Computed properties of Co6PdPtNi (Cm)

Co6PdPtNi was built from Co6Pt2Ni (C2/m) by replacing 50% of the Pt by Pd in an ordered pattern.

The geometry is from PBEsol (VASP, 450 eV cutoff) under symmetry constraints. Single-point runs followed with r2SCAN (VASP). Values from the machine-learned potential PET-OMat-S follow a separate relaxation.

Computing times, on virtual CPUs of a shared AMD EPYC server
Method | k-points | One run
PBEsol (VASP) | 10×10×6 | not given
r2SCAN (VASP) | 10×10×6 | not given
PET-OMat-S | n/a | under 1 s on 1 CPU
PBEsol+DMFT (w2dynamics) | 10×10×6 | 24 min on 16 CPUs
One run is the wall time to compute the 9-atom cell from scratch, at fixed geometry with those k-points, plus any analysis of its bands, orbitals and charges, which differs between methods. DMFT's k-points and times are for primitive cells, which can have fewer atoms, and one run covers its bands and all the iterations of its loop.

The density of states is a broadened average over interpolated bands, and can be 20% or more from the value at the Fermi level itself. The spins were started parallel, and another order may lie lower.

Property | PBEsol | PET-OMat-S | r2SCAN
Formation energy (eV/atom) | 0.006 | −0.007 | n/a
Spin moment per atom (μB) | 1.28 | n/a | 1.40
Volume per atom (Å³) | 11.48 | 11.98 | n/a
Bulk modulus (GPa) | n/a | 165 | n/a
Density of states within 0.4 eV of E_F (states/eV per atom) | 1.10 | n/a | 0.85

It has no band gap in PBEsol, and the states at the Fermi level are mainly Co d. Dynamical mean-field theory (PBEsol+DMFT in w2dynamics; U = 7.3 eV and J = 0.88 eV on Co d; U = 8.5 eV and J = 0.93 eV on Ni d; U = 5.1 eV and J = 0.7 eV on Pd d) describes the paramagnet at 600 K. Such results depend on U and J. The paramagnet is a metal whose quasiparticles are damped, so its mass enhancement is rough. It has a mass enhancement of 2.5 and unscreened d moments of up to 1.0 μB.

At 0 K, PET-OMat-S finds no imaginary vibration in a supercell of 72 atoms.

data_Co6PdPtNi
_symmetry_space_group_name_H-M 'Cm'
_symmetry_Int_Tables_number 8
_cell_length_a 10.717
_cell_length_b 3.575
_cell_length_c 5.679
_cell_angle_alpha 90
_cell_angle_beta 108.2
_cell_angle_gamma 90
loop_
_atom_site_label
_atom_site_fract_x
_atom_site_fract_y
_atom_site_fract_z
Co1 0.122 0 0.6764
Co2 0.8793 0 0.3234
Co3 0.2253 0 0.3277
Co4 0.7738 0 0.672
Co5 0.327 0 0.0019
Co6 0.6734 0 0.0005
Ni1 0.9997 0 0.999
Pd1 0.4427 0 0.6729
Pt1 0.5569 0 0.3262